Relaxed structures: Ta3NbC3

In Ta3NbC3, one C atom in 12 (site 2 of 3) was replaced by N or P. All runs used one cell of 28 atoms, in which the atoms and the lattice relaxed.

N substituting for C (site 2 of 3) in Ta3NbC3 (R3m), 1 in 12, relaxed in PBEsol (VASP):
{"group": "R3m", "cell": {"a": 6.215, "c": 30.401}, "sites": [["C", "3a", 0, 0, 0.0842], ["C", "3a", 0, 0, 0.5033], ["C", "9b", 0.0003, 0.5002, 0.5033], ["C", "9b", 0.1669, 0.3339, 0.3292], ["C", "9b", 0.1676, 0.3352, 0.4173], ["N", "3a", 0, 0, 0.9954], ["Nb", "3a", 0, 0, 0.7943], ["Nb", "9b", 0.1667, 0.3334, 0.128], ["Ta", "3a", 0, 0, 0.2097], ["Ta", "3a", 0, 0, 0.3734], ["Ta", "3a", 0, 0, 0.6247], ["Ta", "9b", 0.1668, 0.3335, 0.5428], ["Ta", "9b", 0.1677, 0.3355, 0.9575], ["Ta", "9b", 0.168, 0.336, 0.707]]}

P substituting for C (site 2 of 3) in Ta3NbC3 (R3m), 1 in 12, relaxed in PBEsol (VASP):
{"group": "R3m", "cell": {"a": 6.283, "c": 30.683}, "sites": [["C", "3a", 0, 0, 0.0842], ["C", "3a", 0, 0, 0.5031], ["C", "9b", 0.0006, 0.5003, 0.5031], ["C", "9b", 0.0007, 0.5004, 0.9958], ["C", "9b", 0.0026, 0.5013, 0.0854], ["Nb", "3a", 0, 0, 0.796], ["Nb", "9b", 0.1667, 0.3334, 0.1279], ["P", "3a", 0, 0, 0.9971], ["Ta", "3a", 0, 0, 0.2078], ["Ta", "3a", 0, 0, 0.373], ["Ta", "3a", 0, 0, 0.6253], ["Ta", "9b", 0.0008, 0.5004, 0.2086], ["Ta", "9b", 0.0224, 0.5112, 0.376], ["Ta", "9b", 0.1765, 0.3531, 0.9543]]}
